Relaxed structures: La2TiFeS6

In La2TiFeS6, every Fe atom was replaced by V, Mn, Co or Ga. Each began in the structure of La2TiFeS6, and the atoms and the lattice relaxed within its symmetry.

La2TiGaS6 (Fm-3m), unstable to distortion according to a learned potential, relaxed in PBE (GPAW):
{"group": "Fm-3m", "cell": {"a": 9.503}, "sites": [["Ga", "4b", 0, 0, 0.5], ["La", "8c", 0.25, 0.25, 0.25], ["S", "24e", 0, 0, 0.25], ["Ti", "4a", 0, 0, 0]]}
